Crystal record: Co2FeTl (Fm-3m)

Co2FeTl was built from Co2FeAl (Fm-3m) by replacing Al by Tl.

We optimised the atoms and lattice with plane-wave PBEsol in GPAW, keeping the symmetry. We then ran r2SCAN+rVV10 (VASP) and all-electron LDA (FLEUR) on the result. For comparison we relaxed it with the machine-learned potential SevenNet-l3i5.

Computing times, on virtual CPUs of a shared server
Method | k-points | One run
PBEsol (GPAW) | 12×12×12 | 88 s on 4 CPUs
LDA (FLEUR) | 12×12×12 | not given
r2SCAN+rVV10 (VASP) | 12×12×12 | not given
SevenNet-l3i5 | n/a | under 1 s on 1 CPU
One run is the wall time to compute the 4-atom cell from scratch, at fixed geometry with those k-points, plus any analysis of its bands, orbitals and charges, which differs between methods.

The density of states is a broadened average over interpolated bands, and can be 20% or more from the value at the Fermi level itself. The orbitals' densities at the program's own Fermi level add up to more than the PBEsol density of states. Two such values in three are over 10% too low, and some by half. The Fermi velocity is from interpolated bands, which at times puts it 10 to 20% too low. Bulk Co2FeTl was computed with parallel spins. At its relaxed geometry under PBEsol, one antiparallel start ends about 120 meV per magnetic atom higher, and no other order was tried.

The crystal is cubic (Fm-3m). Its primitive cell in JSON:
{"lattice_angstrom": [[0.0, 2.9792, 2.9792], [2.9792, 0.0, 2.9792], [2.9792, 2.9792, 0.0]], "species": ["Tl", "Fe", "Co", "Co"], "fractional": [[0.0, 0.0, 0.0], [0.5, 0.5, 0.5], [0.25, 0.25, 0.25], [0.75, 0.75, 0.75]]}

Formation energy (eV/atom): PBEsol gives 0.310, SevenNet-l3i5 gives 0.325
Spin moment per atom (μB): PBEsol gives 1.30, r2SCAN+rVV10 gives 1.41, LDA gives 1.28
Volume per atom (Å³): PBEsol gives 13.22, SevenNet-l3i5 gives 13.83
Bulk modulus (GPa): SevenNet-l3i5 gives 114
Density of states at E_F (states/eV per atom): PBEsol gives 0.40, r2SCAN+rVV10 gives 0.62, LDA gives 0.46
Mean Fermi velocity (10⁵ m/s): PBEsol gives 5.1, r2SCAN+rVV10 gives 4.0, LDA gives 4.4

It has no band gap in PBEsol, and the states at the Fermi level are mainly Co d.

At 0 K, SevenNet-l3i5 finds it unstable, with imaginary vibration in a supercell of 32 atoms (down to 38i cm⁻¹). In PBEsol it is unstable against its elements.